Computed properties of CuVOTe (P4/nmm)

CuVOTe was built from CuBiOTe (P4/nmm) by replacing Bi by V.

VASP relaxed the cell in PBEsol, with PBE PAW potentials (O, V_sv, Cu, Te), a 520 eV cutoff, Gaussian smearing of 0.1 eV. That geometry also served for PBE+U (GPAW; U = 5.0 eV on Cu 3d, U = 3.25 eV on V 3d) and r2SCAN (VASP). A copy was also relaxed with the machine-learned potential CHGNet 0.3.0.

Computing times, on virtual CPUs of a shared server
Method | k-points | One run
PBEsol (VASP) | 10×10×4 | not given
PBE+U (GPAW) | 10×10×4 | 3.5 min on 8 CPUs
r2SCAN (VASP) | 10×10×4 | not given
CHGNet 0.3.0 | n/a | under 1 s on 1 CPU
One run is the wall time to compute the 8-atom cell from scratch, at fixed geometry with those k-points, plus any analysis of its bands, orbitals and charges, which differs between methods.

The density of states is a broadened average over interpolated bands, and can be 20% or more from the value at the Fermi level itself. The spins were started parallel, and another order may lie lower.

The crystal is tetragonal (P4/nmm). Its primitive cell in extended XYZ format, in Å:
8
Lattice="3.5898 0 0 0 3.5898 0 0 0 9.4275" pbc="T T T"
O 0 0 0
O 1.795 1.795 0
Cu 0 0 4.714
Cu 1.795 1.795 4.714
Te 0 1.795 2.759
Te 1.795 0 6.669
V 0 1.795 8.507
V 1.795 0 0.921

Property | Method and value
Formation energy (eV/atom) | PBEsol gives −0.810
Spin moment per atom (μB) | PBEsol gives 0.53, PBE+U gives 0.52, r2SCAN gives 0.53
Volume per atom (Å³) | PBEsol gives 15.19, CHGNet 0.3.0 gives 16.69
Density of states at E_F (states/eV per atom) | PBEsol gives 0.52, PBE+U gives 0.27, r2SCAN gives 0.35

It has no band gap in PBEsol, and the states at the Fermi level are mainly V d.

At 0 K, CHGNet 0.3.0 finds it unstable, with imaginary vibration at the zone centre (down to 130i cm⁻¹).